Relaxed structures: GeSi5

Biaxial strain was applied to GeSi5 in the (110) plane. Positive strain is tensile. Indices refer to the conventional cell of the ordered crystal (I-4m2). On the cubic axes of the simpler crystal in which Si and Ge aren't told apart, (110) is of the type {100}. The atoms and the rest of the lattice relaxed, so that the only stress is the imposed one.

GeSi5 (I-4m2), -0.5% biaxial strain in the (110) plane, relaxed in PBEsol (GPAW):
{"group": "F222", "cell": {"a": 5.454, "b": 5.503, "c": 16.335}, "sites": [["Ge", "4b", 0, 0, 0.5], ["Si", "4d", 0.25, 0.25, 0.75], ["Si", "8g", 0, 0, 0.1676], ["Si", "8h", 0.25, 0.25, 0.0857]]}

GeSi5 (I-4m2), -1% biaxial strain in the (110) plane, relaxed in PBEsol (GPAW):
{"group": "F222", "cell": {"a": 5.426, "b": 5.524, "c": 16.253}, "sites": [["Ge", "4b", 0, 0, 0.5], ["Si", "4d", 0.25, 0.25, 0.75], ["Si", "8g", 0, 0, 0.1676], ["Si", "8h", 0.25, 0.25, 0.0858]]}

GeSi5 (I-4m2), -1.5% biaxial strain in the (110) plane, relaxed in PBEsol (GPAW):
{"group": "F222", "cell": {"a": 5.399, "b": 5.546, "c": 16.171}, "sites": [["Ge", "4b", 0, 0, 0.5], ["Si", "4d", 0.25, 0.25, 0.75], ["Si", "8g", 0, 0, 0.1676], ["Si", "8h", 0.25, 0.25, 0.0858]]}

GeSi5 (I-4m2), -1.5% biaxial strain in the (110) plane, other dimensions held, relaxed in PBEsol (GPAW):
{"group": "F222", "cell": {"a": 5.399, "b": 5.481, "c": 16.171}, "sites": [["Ge", "4b", 0, 0, 0.5], ["Si", "4d", 0.25, 0.25, 0.75], ["Si", "8g", 0, 0, 0.1676], ["Si", "8h", 0.25, 0.25, 0.0858]]}
